HfTaN (P3m1)

HfTaN was derived from HfZrN (P3m1) by replacing Zr by Ta.

How was it computed?
We optimised the atoms and lattice with plane-wave r2SCAN in our DFT code, keeping the symmetry. For comparison we relaxed it with the hybrid HSE06 (our DFT code).

Computing times, on virtual CPUs of a shared Intel Xeon server
Method | k-points | One run
r2SCAN (our DFT code) | 12×12×7 | 46 s on 1 CPU
TM (VASP) | 12×12×7 | not given
MS2 (GPAW) | 12×12×7 | not given
HSE06 (our DFT code) | 10×10×6 | 77 s on 2 CPUs
RPA@r2SCAN (VASP) | n/a | not given
One run is the wall time to compute the 3-atom cell from scratch, at fixed geometry with those k-points, plus any analysis of its bands, orbitals and charges, which differs between methods. The RPA's time for a cell covers about twenty starts of its program, on the primitive cell and several k-meshes, which count as one run.

The plasma energy is the unscreened one, from the bands' slopes on the Fermi surface, which was sampled on a fine grid of its own, and not on the k-mesh. It is not the plasmon's energy, which is shifted by transitions between bands. Among metals that have been measured, Drude fits to optical data mostly come within 10% of such values for simple and noble metals. They are up to about 40% lower for transition metals and their compounds, and lower still for strongly correlated ones. The mean over directions is a root mean square. Spin-orbit coupling can matter with Hf and Ta: in tests on metals with 5d elements, it lowered the plasma energy by 5% typically and 17% at most. The resistivity is only the part that phonons cause in a perfect, ordered crystal, by the Boltzmann equation with harmonic phonons and no thermal expansion. ABINIT's is scaled to our DFT code's PBEsol plasma energy. In tests, half of 74 compounds measured 1.1 to 2 times r2SCAN's value, or 1.2 to 2.1 times PBEsol's, in part from their defects. A quarter measured more, carbides often several times as much, and a few about a third less than was computed. Spin-orbit coupling is left out, and can matter with Hf or Ta: in tests with Ta, W, Re, Ir and Pt, leaving it out put the resistivity 4 to 36% low. The mean over directions is the inverse of the mean conductivity, and is near a polycrystal's value. HSE06 tends to make a metal's bands too wide and its moments too large, so a GGA is often nearer to measurement.

Where are the atoms?
The crystal is trigonal (P3m1). Its primitive cell in JSON:
{"lattice_angstrom": [[3.139, 0.0, 0.0], [-1.5695, 2.7184, 0.0], [0.0, 0.0, 5.0141]], "species": ["N", "Ta", "Hf"], "fractional": [[0.6667, 0.3333, 0.2435], [0.3333, 0.6667, 0.493], [0.0, 0.0, 0.9832]]}

What does the calculation predict?
Property | r2SCAN | HSE06
Formation energy (eV/atom) | −1.201 | −1.173
Volume per atom (Å³) | 14.26 | 14.22
Resistivity from phonons at 300 K (mean over directions), in μΩ cm | 20.6 | n/a
Drude plasma energy (mean over directions), in eV | 3.58 | n/a

It has no band gap in r2SCAN, and the states at the Fermi level are mainly Ta d and Hf d. It has none in HSE06 either.

What is known of its stability?
At 0 K, r2SCAN finds no imaginary vibration in a supercell of 150 atoms. The RPA's numerical error is about 5 meV per atom in a crystal with a clear gap and 15 in one without, or at times three times that, so it doesn't resolve smaller differences. In RPA@r2SCAN (VASP), at the r2SCAN geometry, this crystal's formation energy from the elements is −1.125 eV/atom.